Relaxed structures: Li4Cl3Br

In Li4Cl3Br, one Br atom in 4 was replaced by Se or Te. All runs used one cell of 32 atoms, in which the atoms and the lattice relaxed.

Se substituting for Br in Li4Cl3Br (Cmmm), 1 in 4, spin-polarized, relaxed in PBE (GPAW):
{"group": "Fmmm", "cell": {"a": 7.265, "b": 14.957, "c": 21.137}, "sites": [["Br", "4b", 0, 0, 0.5], ["Br", "8c", 0, 0.25, 0.25], ["Cl", "8h", 0, 0.2462, 0.5], ["Cl", "8i", 0, 0, 0.2501], ["Cl", "32p", 0.2497, 0.1253, 0.3744], ["Li", "8i", 0, 0, 0.1271], ["Li", "8i", 0, 0, 0.3722], ["Li", "16k", 0.25, 0.1203, 0.25], ["Li", "16m", 0, 0.2494, 0.3762], ["Li", "16o", 0.2399, 0.1332, 0], ["Se", "4a", 0, 0, 0]]}

Te substituting for Br in Li4Cl3Br (Cmmm), 1 in 4, spin-polarized, relaxed in PBE (GPAW):
{"group": "Fmmm", "cell": {"a": 7.307, "b": 15.091, "c": 21.345}, "sites": [["Br", "4b", 0, 0, 0.5], ["Br", "8c", 0, 0.25, 0.25], ["Cl", "8h", 0, 0.2459, 0.5], ["Cl", "8i", 0, 0, 0.2503], ["Cl", "32p", 0.2477, 0.1263, 0.3728], ["Li", "8i", 0, 0, 0.1332], ["Li", "8i", 0, 0, 0.3723], ["Li", "16k", 0.25, 0.1213, 0.25], ["Li", "16m", 0, 0.2499, 0.1259], ["Li", "16o", 0.2489, 0.1377, 0.5], ["Te", "4a", 0, 0, 0]]}
